Triclinic Nb4AsP3 from first principles

This crystal was built from Nb4AsP3 (C2; itself made from NbP by substitution) by rearranging the P and As atoms into a pattern of space group P1.

Method
The geometry is from PBE (GPAW, 450 eV cutoff). Values from the machine-learned potential PET-MAD-S 1.6 follow a separate relaxation.

Computing times, on virtual CPUs of a shared server
Method | k-points | One run
PBE (GPAW) | 6×5×5 | 8.2 min on 8 CPUs
r2SCAN+rVV10 (VASP) | 6×5×5 | not given
HSEsol (VASP) | 3×3×3 | not given
PET-MAD-S 1.6 | n/a | under 1 s on 1 CPU
One run is the wall time to compute the 16-atom cell from scratch, at fixed geometry with those k-points, plus any analysis of its bands, orbitals and charges, which differs between methods.

The formation energy's elemental references include orthorhombic P.

Structure
The crystal is triclinic (P1). Its primitive cell in POSCAR format:
Nb4AsP3
1.0
-5.7474 -0.0082 2.3876
0.0011 -4.7561 -4.7931
0.0015 -4.7952 4.7582
P As Nb
6 2 8
Direct
0.6633 0.6653 0.5846
0.6692 0.1656 0.0823
0.6723 0.1643 0.5825
0.1672 0.7903 0.7084
0.1674 0.2894 0.7065
0.1652 0.7901 0.2082
0.6635 0.6634 0.084
0.1691 0.2897 0.2096
0.4997 0.878 0.3781
0.5047 0.3691 0.8656
0.0006 0.5031 0.5038
0.0041 0.9996 0.9944
0.5063 0.3694 0.3819
0.4988 0.8777 0.8723
0.9997 0.9931 0.5042
0.0053 0.4988 0.9942

Properties
Property | PBE | PET-MAD-S 1.6
Formation energy (eV/atom) | −0.953 | −1.025
Volume per atom (Å³) | 16.39 | 16.38
Bulk modulus (GPa) | n/a | 166

It has no band gap in PBE.

Stability
At 0 K, PET-MAD-S 1.6 finds no imaginary vibration at the zone centre. In PBE another ordering, of space group Cc, lies 2 meV/atom lower.